Computed properties of InGa4P2Sb3 (I-4m2)

This crystal was derived from InGa4P2As3 (I-4m2; itself made from GaAs by substitution) by replacing As by Sb.

Method
We optimised the atoms and lattice with plane-wave r2SCAN in VASP, keeping the symmetry. We then ran the hybrid HSE06 (VASP) on the result. For comparison we relaxed it with PBEsol (VASP).

Computing times, on virtual CPUs of a shared Intel Xeon server
Method | k-points | One run
r2SCAN (VASP) | 8×8×8 | 3.9 min on 4 CPUs
PBEsol (VASP) | 8×8×8 | 3.3 min on 2 CPUs
HSE06 (VASP) | 4×4×4 | 26 min on 16 CPUs
One run is the wall time to compute the 10-atom cell from scratch, at fixed geometry with those k-points, plus any analysis of its bands, orbitals and charges, which differs between methods.

Spin-orbit coupling is left out of the properties listed below, though the crystal holds Sb. The formation energy's elemental references include orthorhombic P. The hardness isn't simulated, but is estimated as 0.151 times the shear modulus, by Teter's empirical rule. In tests on known covalent crystals, that was typically within 20% of the measured hardness, and at times 50% off. It leaves out the hardening of real samples by alloying, dopants and other defects.

Structure
data_InGa4P2Sb3
_symmetry_space_group_name_H-M 'I-4m2'
_symmetry_Int_Tables_number 119
_cell_length_a 4.211
_cell_length_b 4.211
_cell_length_c 29.75
_cell_angle_alpha 90
_cell_angle_beta 90
_cell_angle_gamma 90
loop_
_atom_site_label
_atom_site_fract_x
_atom_site_fract_y
_atom_site_fract_z
P1 0.5 0 0.0496
Ga1 0 0 0.4082
Ga2 0 0 0.1972
Sb1 0 0.5 0.1446
Sb2 0.5 0 0.25
In1 0 0 0

Properties
Property | r2SCAN | HSE06 | PBEsol
Band gap (eV) | 0.33 | 0.71 | 0.00
Formation energy (eV/atom) | −0.274 | n/a | −0.155
Volume per atom (Å³) | 26.38 | n/a | 26.08
Bulk modulus (GPa) | 61 | n/a | n/a
Vickers hardness estimate (GPa) | 5.5 | n/a | n/a

In r2SCAN the gap is direct; the conduction edge is mainly Ga s and Sb s.

Stability
At 0 K, r2SCAN finds no imaginary vibration at the zone centre.